Relaxed structures: Mn2VPO7

In Mn2VPO7, one Mn atom in 8 was replaced by Al, Fe or Zn. All runs used one cell of 44 atoms, in which the atoms and the lattice relaxed.

Mn2VPO7 (Cm), spin-polarized, relaxed in r2SCAN:
{"group": "Cm", "cell": {"a": 6.437, "b": 8.582, "c": 4.806, "beta": 102.57}, "sites": [["Mn", "4b", 0.0001, 0.1918, 0.0005], ["O", "2a", 0.0307, 0.5, 0.5366], ["O", "2a", 0.1247, 0, 0.2445], ["O", "2a", 0.4195, 0.5, 0.6692], ["O", "4b", 0.2318, 0.3529, 0.2253], ["O", "4b", 0.265, 0.1683, 0.7905], ["P", "2a", 0.2291, 0.5, 0.4069], ["V", "2a", 0.2591, 0, 0.5951]]}

Mn2VPO7 (Cm), spin-polarized, relaxed in HISS:
{"group": "Cm", "cell": {"a": 6.711, "b": 8.628, "c": 4.726, "beta": 103.54}, "sites": [["Mn", "4b", 0.0001, 0.1912, 0.0012], ["O", "2a", 0.0252, 0.5, 0.5085], ["O", "2a", 0.1215, 0, 0.2655], ["O", "2a", 0.3967, 0.5, 0.686], ["O", "4b", 0.2322, 0.3544, 0.2254], ["O", "4b", 0.2687, 0.159, 0.7865], ["P", "2a", 0.2289, 0.5, 0.4059], ["V", "2a", 0.2828, 0, 0.5928]]}

Fe substituting for Mn in Mn2VPO7 (Cm), 1 in 8, spin-polarized, relaxed in r2SCAN:
44
Lattice="4.2521 4.2824 -4.6774 4.2632 -4.2904 -4.6747 -4.3452 0.0084 -9.3689" pbc="T T T"
O 4.337 0.003 -17.163
P 5.267 0.009 -15.921
O 2.576 -0.017 -15.183
Fe 3.111 1.629 -14.068
Mn -0.081 2.638 -14.053
Mn 3.135 -1.642 -14.03
O 1.201 -1.44 -13.052
O 1.253 1.458 -13.091
O 3.304 -0.004 -12.501
V 1.058 0.014 -12.158
O 5.666 -0.001 -11.865
O -0.755 0.052 -11.897
P -2.162 0.01 -11.274
P 4.25 -0.005 -11.266
O 1.537 -0.006 -10.511
O 0.761 -3.028 -10.368
O -2.345 -1.263 -10.434
O 4.04 -1.266 -10.413
O -2.383 1.261 -10.407
O 4.038 1.257 -10.416
O 0.829 3.022 -10.415
Mn 2.086 1.634 -9.358
Mn 2.068 -1.649 -9.348
O 3.38 -2.854 -8.385
O 0.108 -1.437 -8.373
O 6.599 -1.448 -8.378
O 0.169 1.44 -8.384
O 6.597 1.437 -8.382
O 3.376 2.839 -8.379
O 2.258 -0.02 -7.821
V -0.03 0.002 -7.463
V 6.434 -0.006 -7.46
O 4.621 -0.001 -7.204
O -1.826 0.087 -7.147
P 3.212 -0.008 -6.593
O 0.507 -0.006 -5.828
O 3.717 4.275 -5.82
O 3.013 -1.268 -5.737
O 3.001 1.254 -5.741
Mn 4.264 -2.648 -4.682
Mn 1.051 -1.648 -4.685
Mn 1.04 1.645 -4.689
O 1.224 -0.005 -3.129
V -1.039 -0.002 -2.786
